Relaxed structures: Pb3S2Se

Biaxial strain was applied to Pb3S2Se in the (001) plane. Positive strain is tensile. The atoms and the rest of the lattice relaxed, so that the only stress is the imposed one.

Pb3S2Se (I4/mmm), +0.8% biaxial strain in the (001) plane, relaxed in PBE (VASP):
{"group": "I4/mmm", "cell": {"a": 4.335, "c": 18.194}, "sites": [["Pb", "2b", 0, 0, 0.5], ["Pb", "4e", 0, 0, 0.1701], ["S", "4e", 0, 0, 0.333], ["Se", "2a", 0, 0, 0]]}

Pb3S2Se (I4/mmm), +1.6% biaxial strain in the (001) plane, relaxed in PBE (VASP):
{"group": "I4/mmm", "cell": {"a": 4.37, "c": 18.159}, "sites": [["Pb", "2b", 0, 0, 0.5], ["Pb", "4e", 0, 0, 0.1702], ["S", "4e", 0, 0, 0.333], ["Se", "2a", 0, 0, 0]]}

Pb3S2Se (I4/mmm), +2.4% biaxial strain in the (001) plane, relaxed in PBE (VASP):
{"group": "I4/mmm", "cell": {"a": 4.404, "c": 18.124}, "sites": [["Pb", "2b", 0, 0, 0.5], ["Pb", "4e", 0, 0, 0.1702], ["S", "4e", 0, 0, 0.333], ["Se", "2a", 0, 0, 0]]}

Pb3S2Se (I4/mmm), +2.4% biaxial strain in the (001) plane, other dimensions held, relaxed in PBE (VASP):
{"group": "I4/mmm", "cell": {"a": 4.404, "c": 18.227}, "sites": [["Pb", "2b", 0, 0, 0.5], ["Pb", "4e", 0, 0, 0.1703], ["S", "4e", 0, 0, 0.3329], ["Se", "2a", 0, 0, 0]]}
